Relaxed structures: CsClF6

In CsClF6, every Cs atom was replaced by Li or Na. Each began in the structure of CsClF6, and the atoms and the lattice relaxed within its symmetry.

CsClF6 (R-3), relaxed in PBEsol+D3(BJ) (GPAW):
{"group": "R-3", "cell": {"a": 7.683, "c": 7.737}, "sites": [["Cl", "3b", 0, 0, 0.5], ["Cs", "3a", 0, 0, 0], ["F", "18f", 0.0534, 0.211, 0.6352]]}

CsClF6 (R-3), relaxed in vdW-DF3-opt1 (Quantum ESPRESSO):
{"group": "R-3", "cell": {"a": 7.658, "c": 7.734}, "sites": [["Cl", "3b", 0, 0, 0.5], ["Cs", "3a", 0, 0, 0], ["F", "18f", 0.047, 0.2109, 0.6359]]}

CsClF6 (R-3), relaxed in PBE0-1/3 (VASP):
{"group": "R-3", "cell": {"a": 7.906, "c": 7.998}, "sites": [["Cl", "3b", 0, 0, 0.5], ["Cs", "3a", 0, 0, 0], ["F", "18f", 0.07, 0.2055, 0.6281]]}

CsClF6 (R-3), relaxed in LDA (SIESTA):
{"group": "R-3", "cell": {"a": 7.413, "c": 7.489}, "sites": [["Cl", "3b", 0, 0, 0.5], ["Cs", "3a", 0, 0, 0], ["F", "18f", 0.0405, 0.2152, 0.6404]]}

NaClF6 (R-3), unstable to distortion according to a learned potential, relaxed in PBEsol+D3(BJ) (GPAW):
{"group": "R-3", "cell": {"a": 7.299, "c": 6.442}, "sites": [["Cl", "3b", 0, 0, 0.5], ["F", "18f", 0.0745, 0.2233, 0.6668], ["Na", "3a", 0, 0, 0]]}

NaClF6 (R-3), unstable to distortion according to a learned potential, relaxed in vdW-DF3-opt1 (Quantum ESPRESSO):
{"group": "R-3", "cell": {"a": 7.234, "c": 6.507}, "sites": [["Cl", "3b", 0, 0, 0.5], ["F", "18f", 0.0711, 0.2255, 0.6662], ["Na", "3a", 0, 0, 0]]}

NaClF6 (R-3), unstable to distortion according to a learned potential, relaxed in r2SCAN (our DFT code):
{"group": "R-3", "cell": {"a": 7.319, "c": 6.483}, "sites": [["Cl", "3b", 0, 0, 0.5], ["F", "18f", 0.0729, 0.2224, 0.6658], ["Na", "3a", 0, 0, 0]]}

NaClF6 (R-3), unstable to distortion according to a learned potential, relaxed in PBE0-1/3 (VASP):
{"group": "R-3", "cell": {"a": 7.458, "c": 6.509}, "sites": [["Cl", "3b", 0, 0, 0.5], ["F", "18f", 0.0855, 0.2169, 0.661], ["Na", "3a", 0, 0, 0]]}

NaClF6 (R-3), unstable to distortion according to a learned potential, relaxed in HSE06 (VASP):
{"group": "R-3", "cell": {"a": 7.545, "c": 6.491}, "sites": [["Cl", "3b", 0, 0, 0.5], ["F", "18f", 0.0859, 0.2159, 0.6628], ["Na", "3a", 0, 0, 0]]}

NaClF6 (R-3), unstable to distortion according to a learned potential, relaxed in LDA (SIESTA) (doubtful: it relaxed to a cell whose proportions differ from the given one's by over 8%):
{"group": "R-3", "cell": {"a": 6.972, "c": 6.376}, "sites": [["Cl", "3b", 0, 0, 0.5], ["F", "18f", 0.0646, 0.2312, 0.6707], ["Na", "3a", 0, 0, 0]]}
